Ag2FeGeSe4 (Pmn21)

The starting structure is a calculated one from the Materials Cloud three-dimensional crystals database, as copied in the data set Massive Atomic Diversity.

How was it computed?
Structure relaxed by PBEsol in our DFT code. Relaxed separately: the hybrid HSE06 (our DFT code) and the machine-learned potential SevenNet-0.

Computing times, on virtual CPUs of a shared AMD EPYC server
Method | k-points | One run
PBEsol (our DFT code) | 4×4×5 | 2 min on 4 CPUs
MGGAC (VASP) | 4×4×5 | not given
r2SCAN (our DFT code) | 4×4×5 | 2 min on 4 CPUs
HISS (our DFT code) | 4×4×5 | 3.8 min on 16 CPUs
HSE06 (our DFT code) | 4×4×5 | 3.6 min on 16 CPUs
SevenNet-0 | n/a | under 1 s on 1 CPU
PBEsol+DMFT (w2dynamics) | 6×6×4 | not given
One run is the wall time to compute the 16-atom cell from scratch, at fixed geometry with those k-points, plus any analysis of its bands, orbitals and charges, which differs between methods. DMFT's k-points and times are for primitive cells, which can have fewer atoms, and one run covers its bands and all the iterations of its loop.

Bulk Ag2FeGeSe4 was computed with parallel spins. At its relaxed geometry under PBEsol, one antiparallel start ends about 20 meV per magnetic atom lower, so the moment, gap and stability given are not the ground state's.

Where are the atoms?
The crystal is orthorhombic (Pmn21). Its primitive cell in fractional coordinates:
a, b, c = 7.866, 7.176, 6.742 Å; α, β, γ = 90°, 90°, 90°
Fe 0 0.6593 0.5291
Fe 0.5 0.3407 0.0291
Ge 0 0.3344 0.0186
Ge 0.5 0.6656 0.5186
Se 0 0.6363 0.1774
Se 0.5 0.3637 0.6774
Se 0 0.3553 0.6584
Se 0.5 0.6447 0.1584
Se 0.2454 0.8355 0.6196
Se 0.2546 0.1645 0.1196
Se 0.7546 0.8355 0.6196
Se 0.7454 0.1645 0.1196
Ag 0.2412 0.8173 0.0001
Ag 0.2588 0.1827 0.5001
Ag 0.7588 0.8173 0.0001
Ag 0.7412 0.1827 0.5001

What is known of its stability?
At 0 K, SevenNet-0 finds no imaginary vibration in a supercell of 32 atoms.

What does the calculation predict?
Band gap (eV): PBEsol gives 0.00, HSE06 gives 1.13
Formation energy (eV/atom): PBEsol gives −0.121, HSE06 gives −0.400, SevenNet-0 gives −0.199
Spin moment per atom (μB): PBEsol gives 0.49, HSE06 gives 0.50
Volume per atom (Å³): PBEsol gives 23.79, HSE06 gives 25.29, SevenNet-0 gives 25.32

It has no band gap in PBEsol. The hybrid HISS in our DFT code disagrees on the band gap, giving 1.63 eV. Dynamical mean-field theory (PBEsol+DMFT in w2dynamics; U = 6.6 eV and J = 0.82 eV on Fe d; a static U of 3 eV on Se p) describes the paramagnet at 600 K. Such results depend on U and J, and some true Mott insulators stay metals. The paramagnet is a bad metal, in which d electrons of Fe scatter too strongly to form quasiparticles, so it has no mass enhancement. It has unscreened d moments of up to 3.8 μB.